Relaxed structures: Pt3Sn

In Pt3Sn, every Sn atom was replaced by Ga, In or Pb. Each began in the structure of Pt3Sn, and the atoms and the lattice relaxed within its symmetry.

Pt3Pb (Pm-3m), held on the lattice of Pt3Sn, relaxed in PBEsol (VASP):
{"group": "Pm-3m", "cell": {"a": 4.006}, "sites": [["Pb", "1a", 0, 0, 0], ["Pt", "3c", 0, 0.5, 0.5]]}
